Crystal record: CaMn3Si4O12 (Im-3)

The starting structure is that of CaCu3Sn4O12 (Im-3), with Cu replaced by Mn, and Sn replaced by Si.

VASP relaxed the atoms and the lattice in PBE+U, with PBE PAW potentials (O, Si, Ca_pv, Mn_pv), a 520 eV cutoff, Gaussian smearing of 0.05 eV, U = 3.9 eV on Mn d and 5×5×5 k-points along the computed cell's own vectors. r2SCAN was run once at that geometry, with no U, from the same starting spins. The spins are collinear and spin–orbit coupling is left out, so no moment has an orbital part. An atom's moment is the part within a sphere round it, so the atoms' moments needn't add up to the cell's. In a test, such moments on V to Ni lay typically 0.2 to 0.4 μB from measured ordered moments. In a test, a search of spin orders like the one below ended with antiparallel spins for three in four known antiferromagnets, and with parallel ones for seven in eight ferromagnets.

Computing times, on virtual CPUs of a shared Intel Xeon server
Method | k-points | Work | Runs | Total CPU time
PBE+U (VASP) | 5×5×5 | 1 cell of 20 atoms, relaxed | 5 | 40 min
r2SCAN (VASP) | 5×5×5 | 1 cell of 20 atoms, fixed geometry | 1 | 27 min
A total includes any relaxation, mostly from another method's geometry, and further runs for band edges, spin states, other properties or references, whose cells and meshes can differ.

The PBE+U formation energy is against the pure elements, each relaxed by the same method but with no U on Mn. It includes the fitted corrections of Wang et al. (2021) that the Materials Project uses: −0.687 eV for each O and −1.668 eV for each Mn. In a test on known compounds, such values lay typically 0.05 eV per atom from measured enthalpies, and over 0.18 in one case of ten. It doesn't show whether the crystal is stable against other compounds.

Property | Method and value
Net spin moment of the 20-atom cell | PBE+U gives 5.00 μB, r2SCAN gives 5.00 μB
Formation energy | PBE+U gives −2.722 eV/atom
Volume | PBE+U gives 9.05 Å³ per atom

In PBE+U the state given has antiparallel spins that don't cancel, and a gap at the computed k-points. Its spins started with sizes of 5 μB on Mn. The crystal was first relaxed from a start with parallel spins, and one other pattern of signs was then tried at that geometry. That lay 6 meV per atom of Mn below the first state, so it was relaxed in its turn and is the one given. The first had parallel spins, with a net moment of 15.00 μB for this cell. So small a difference leaves the true order open. The relaxation kept the symmetry of the atoms and their starting spins. Any distortions of under 0.02 Å were then averaged out.

The crystal is cubic (Im-3). Its 20-atom cell in extended XYZ format, in Å:
20
Lattice="-3.564 3.564 3.564 3.564 -3.564 3.564 3.564 3.564 -3.564" pbc="T T T"
O 2.059 3.564 -1.538
O 1.505 0 5.102
O 2.059 3.564 1.538
O 0 2.026 1.505
O 2.026 1.505 0
O -1.538 2.059 3.564
O 0 5.102 1.505
O 1.538 2.059 3.564
O 1.505 0 2.026
O 3.564 1.538 2.059
O 5.102 1.505 0
O 3.564 -1.538 2.059
Si 1.782 1.782 1.782
Si -1.782 1.782 1.782
Si 1.782 -1.782 1.782
Si 1.782 1.782 -1.782
Ca 0 0 0
Mn 0 3.564 0
Mn 0 0 3.564
Mn 3.564 0 0

Spin moments in μB, in the same order of atoms:
PBE+U: 0.02 0.02 0.02 0.01 0.00 0.00 0.01 0.00 0.02 0.01 0.00 0.01 0.00 0.00 0.00 0.00 0.01 4.63 4.63 −4.63
r2SCAN: 0.04 0.04 0.04 0.02 0.00 0.00 0.02 0.00 0.04 0.02 0.00 0.02 0.00 0.00 0.00 0.00 0.01 4.56 4.56 −4.56